Relaxed structures: CdSiAs2

In CdSiAs2, one As atom in 16 was replaced by S, Ge or Se. All runs used one cell of 32 atoms, in which the atoms and the lattice relaxed.

CdSiAs2 (I-42d), relaxed in r2SCAN+D3(BJ):
{"group": "I-42d", "cell": {"a": 5.894, "c": 10.854}, "sites": [["As", "8d", 0.2097, 0.25, 0.625], ["Cd", "4a", 0, 0, 0], ["Si", "4b", 0, 0, 0.5]]}

S substituting for As in CdSiAs2 (I-42d), 1 in 16, relaxed in r2SCAN:
32
Lattice="5.9422 -5.8759 -0.0484 5.9422 5.8759 -0.0484 5.8524 0 10.9285" pbc="T T T"
Cd 5.953 -5.854 -0.024
Si 3.004 -2.924 0.003
As 7.675 -1.524 1.327
As 4.322 1.493 1.262
As 10.168 1.456 1.338
As 7.725 4.457 1.315
Si 8.878 -0.004 2.684
Si 3.075 0.066 2.676
Cd 5.975 3.008 2.683
Cd 5.981 -2.972 2.756
As 10.339 -1.256 4.037
S 7.394 -4.853 4.056
As 4.449 -1.256 4.075
As 7.394 1.234 4.056
Cd 8.807 -2.972 5.355
Si 5.91 -0.004 5.428
Si 11.713 0.066 5.435
Cd 8.813 3.008 5.429
As 10.562 -4.42 6.725
As 13.005 -1.419 6.748
As 7.113 -1.524 6.785
As 10.466 1.493 6.849
Si 11.784 -2.924 8.109
Cd 14.777 0.022 8.087
Cd 8.78 -0.034 8.198
Si 11.787 2.936 8.163
As 10.32 -1.711 9.52
As 7.323 1.714 9.538
As 13.317 1.714 9.502
As 10.32 4.208 9.52
Cd 11.861 -0.034 10.842
Si 8.854 2.936 10.877

S substituting for As in CdSiAs2 (I-42d), 1 in 16, relaxed in PBEsol:
32
Lattice="5.9041 -5.854 -0.0372 5.9041 5.854 -0.0372 5.8354 0 10.9078" pbc="T T T"
Cd 5.917 -5.828 -0.028
Si 2.989 -2.91 0.018
As 7.608 -1.512 1.333
As 4.289 1.485 1.282
As 7.651 4.446 1.329
As 10.133 1.455 1.355
Si 8.831 -0.004 2.687
Si 3.051 0.052 2.695
Cd 5.939 2.982 2.682
Cd 5.955 -2.957 2.763
As 10.281 -1.275 4.036
S 7.354 -4.802 4.058
As 4.427 -1.275 4.08
As 7.354 1.243 4.058
Cd 8.754 -2.957 5.353
Si 5.878 -0.004 5.429
Si 11.657 0.052 5.421
Cd 8.77 2.982 5.434
As 10.479 -4.399 6.724
As 12.962 -1.408 6.749
As 7.101 -1.512 6.783
As 10.42 1.485 6.834
Si 11.72 -2.91 8.097
Cd 14.696 0.026 8.106
Cd 8.756 -0.034 8.177
Si 11.736 2.924 8.164
As 10.272 -1.684 9.512
As 7.298 1.693 9.504
As 13.246 1.693 9.52
As 10.272 4.207 9.512
Cd 11.788 -0.034 10.846
Si 8.808 2.924 10.859

S substituting for As in CdSiAs2 (I-42d), 1 in 16, relaxed in r2SCAN+D3(BJ):
32
Lattice="5.9161 -5.8437 -0.0482 5.9161 5.8437 -0.0482 5.8265 0 10.8536" pbc="T T T"
Cd 5.927 -5.818 -0.022
Si 2.993 -2.906 0.006
As 4.313 1.486 1.247
As 7.638 -1.523 1.321
As 10.122 1.447 1.332
As 7.695 4.439 1.308
Cd 5.961 -2.969 2.746
Si 8.836 -0.005 2.666
Si 3.074 0.07 2.657
Cd 5.949 2.999 2.665
S 7.362 -4.835 4.028
As 4.436 -1.253 4.043
As 10.287 -1.253 4.013
As 7.362 1.231 4.028
Cd 8.762 -2.969 5.31
Si 5.887 -0.005 5.39
Si 11.649 0.07 5.399
Cd 8.774 2.999 5.391
As 10.517 -4.396 6.676
As 7.085 -1.523 6.734
As 12.944 -1.404 6.7
As 10.41 1.486 6.808
Si 11.73 -2.906 8.05
Cd 14.712 0.025 8.03
Cd 8.734 -0.039 8.145
Si 11.733 2.92 8.108
As 13.261 1.707 9.439
As 10.275 -1.699 9.455
As 7.289 1.707 9.471
As 10.275 4.191 9.455
Cd 11.816 -0.039 10.765
Si 8.816 2.92 10.801

Ge substituting for As in CdSiAs2 (I-42d), 1 in 16, spin-polarized, relaxed in r2SCAN:
32
Lattice="5.9024 -5.948 -0.0354 5.9024 5.948 -0.0354 5.8361 0 10.9094" pbc="T T T"
Si 2.983 -2.988 -0.01
Cd 5.894 5.93 -0.017
As 7.64 -1.456 1.292
As 4.198 1.468 1.317
As 7.623 4.426 1.307
As 10.142 1.499 1.36
Cd 5.975 -2.894 2.749
Si 2.936 -0.008 2.685
Si 8.858 0.016 2.692
Cd 5.885 2.976 2.696
As 10.31 -1.254 4.043
Ge 7.353 -4.743 4.06
As 4.396 -1.254 4.077
As 7.353 1.238 4.06
Cd 8.731 -2.894 5.371
Si 5.848 0.016 5.428
Si 11.77 -0.008 5.435
Cd 8.821 2.976 5.424
As 10.467 -4.449 6.725
As 7.066 -1.456 6.828
As 12.986 -1.522 6.778
As 10.509 1.468 6.803
Si 11.723 -2.988 8.131
Cd 14.715 -0.018 8.102
Si 11.752 2.967 8.143
Cd 8.793 0.017 8.194
As 10.271 -1.738 9.515
As 7.287 1.717 9.548
As 13.255 1.717 9.482
As 10.271 4.203 9.515
Cd 11.749 0.017 10.836
Si 8.79 2.967 10.886

Ge substituting for As in CdSiAs2 (I-42d), 1 in 16, spin-polarized, relaxed in PBEsol:
32
Lattice="5.8622 -5.9038 -0.0328 5.8622 5.9038 -0.0328 5.8012 0 10.9274" pbc="T T T"
Si 2.962 -2.97 -0.009
Cd 5.853 5.883 -0.01
As 7.57 -1.444 1.3
As 4.19 1.458 1.322
As 7.555 4.393 1.314
As 10.093 1.488 1.366
Si 2.911 0.002 2.695
Si 8.802 0.015 2.702
Cd 5.846 2.956 2.703
Cd 5.935 -2.88 2.753
Ge 7.305 -4.677 4.069
As 4.366 -1.264 4.079
As 10.244 -1.264 4.059
As 7.305 1.249 4.069
Cd 8.675 -2.88 5.385
Si 5.808 0.015 5.436
Si 11.699 0.002 5.443
Cd 8.764 2.956 5.435
As 10.379 -4.415 6.74
As 12.917 -1.511 6.792
As 7.04 -1.444 6.838
As 10.42 1.458 6.816
Si 11.648 -2.97 8.148
Cd 14.619 -0.021 8.116
Cd 8.737 0.016 8.211
Si 11.676 2.945 8.158
As 10.206 -1.708 9.533
As 13.17 1.683 9.496
As 10.206 4.191 9.533
As 7.241 1.683 9.569
Cd 11.674 0.016 10.855
Si 8.735 2.945 10.908

Ge substituting for As in CdSiAs2 (I-42d), 1 in 16, spin-polarized, relaxed in r2SCAN+D3(BJ):
32
Lattice="5.8727 -5.9196 -0.0368 5.8727 5.9196 -0.0368 5.8038 0 10.8396" pbc="T T T"
Cd 11.734 -0.018 -0.055
Si 2.97 -2.974 -0.009
As 7.601 -1.447 1.28
As 4.177 1.461 1.307
As 7.582 4.403 1.296
As 10.096 1.494 1.353
Cd 5.95 -2.879 2.732
Si 2.92 -0.008 2.668
Si 8.814 0.017 2.674
Cd 5.855 2.962 2.678
Ge 7.315 -4.721 4.033
As 4.373 -1.251 4.049
As 10.257 -1.251 4.016
As 7.315 1.233 4.033
Cd 8.68 -2.879 5.334
Si 5.816 0.017 5.392
Si 11.71 -0.008 5.398
Cd 8.775 2.962 5.388
As 10.407 -4.426 6.676
As 12.921 -1.516 6.733
As 7.029 -1.447 6.785
As 10.453 1.461 6.758
Cd 14.641 -0.018 8.047
Si 11.66 -2.974 8.075
Cd 8.747 0.018 8.142
Si 11.693 2.952 8.089
As 13.189 1.706 9.418
As 10.217 -1.729 9.452
As 7.245 1.706 9.487
As 10.217 4.182 9.452
Cd 11.686 0.018 10.763
Si 8.741 2.952 10.815

Se substituting for As in CdSiAs2 (I-42d), 1 in 16, relaxed in r2SCAN:
32
Lattice="5.9569 -5.8831 -0.0623 5.9569 5.8831 -0.0623 5.8407 0 10.9678" pbc="T T T"
Cd 11.919 0.007 -0.08
Si 3.008 -2.95 -0.026
As 4.379 1.501 1.231
As 7.706 -1.511 1.294
As 10.184 1.453 1.313
As 7.763 4.442 1.281
Si 3.141 0.042 2.612
Cd 5.969 -2.924 2.699
Si 8.892 0.003 2.677
Cd 5.997 3.029 2.692
As 10.345 -1.261 4.036
Se 7.403 -4.829 4.058
As 4.46 -1.261 4.081
As 7.403 1.235 4.058
Cd 8.836 -2.924 5.418
Si 5.913 0.003 5.44
Cd 8.808 3.029 5.425
Si 11.664 0.042 5.505
As 10.578 -4.43 6.742
As 7.099 -1.511 6.823
As 12.999 -1.441 6.773
As 10.426 1.501 6.886
Si 11.797 -2.95 8.143
Cd 14.8 0.007 8.072
Si 11.786 2.939 8.173
Cd 8.763 -0.035 8.258
As 10.323 -1.73 9.542
As 13.334 1.706 9.479
As 10.323 4.209 9.542
As 7.312 1.706 9.606
Cd 11.883 -0.035 10.826
Si 8.86 2.939 10.912

Se substituting for As in CdSiAs2 (I-42d), 1 in 16, relaxed in PBEsol:
32
Lattice="5.9156 -5.8528 -0.0566 5.9156 5.8528 -0.0566 5.8108 0 10.965" pbc="T T T"
Cd 11.833 0.007 -0.075
Si 2.989 -2.932 -0.019
As 4.357 1.493 1.245
As 7.636 -1.499 1.297
As 10.138 1.45 1.322
As 7.686 4.422 1.29
Si 3.116 0.034 2.625
Cd 5.933 -2.903 2.704
Si 8.836 0.004 2.679
Cd 5.959 3.007 2.694
As 10.281 -1.277 4.034
Se 7.355 -4.781 4.062
As 4.43 -1.277 4.09
As 7.355 1.243 4.062
Cd 8.777 -2.903 5.421
Si 5.874 0.004 5.445
Cd 8.751 3.007 5.431
Si 11.594 0.034 5.5
As 10.487 -4.403 6.746
As 7.074 -1.499 6.828
As 12.94 -1.431 6.778
As 10.353 1.493 6.88
Si 11.721 -2.932 8.143
Cd 14.709 0.007 8.086
Si 11.717 2.921 8.178
Cd 8.718 -0.034 8.251
As 10.261 -1.699 9.545
As 13.252 1.679 9.493
As 10.261 4.2 9.545
As 7.269 1.679 9.597
Cd 11.803 -0.034 10.838
Si 8.804 2.921 10.911

Se substituting for As in CdSiAs2 (I-42d), 1 in 16, relaxed in r2SCAN+D3(BJ):
32
Lattice="5.9285 -5.8502 -0.0632 5.9285 5.8502 -0.0632 5.8105 0 10.896" pbc="T T T"
Cd 11.86 0.008 -0.078
Si 2.994 -2.933 -0.025
As 4.369 1.495 1.217
As 7.667 -1.508 1.287
As 10.134 1.444 1.305
As 7.729 4.422 1.272
Si 3.137 0.046 2.59
Cd 5.947 -2.919 2.686
Si 8.846 0.002 2.658
Cd 5.97 3.022 2.676
Se 7.366 -4.814 4.031
As 4.442 -1.257 4.05
As 10.291 -1.257 4.012
As 7.366 1.231 4.031
Cd 8.786 -2.919 5.376
Si 5.886 0.002 5.403
Cd 8.762 3.022 5.385
Si 11.596 0.046 5.472
As 10.527 -4.406 6.693
As 12.932 -1.428 6.726
As 7.066 -1.508 6.775
As 10.363 1.495 6.844
Cd 14.729 0.008 8.013
Si 11.738 -2.933 8.086
Si 11.726 2.923 8.118
Cd 8.712 -0.039 8.208
As 13.272 1.698 9.413
As 10.272 -1.719 9.479
As 7.271 1.698 9.545
As 10.272 4.19 9.479
Cd 11.831 -0.039 10.75
Si 8.817 2.923 10.839
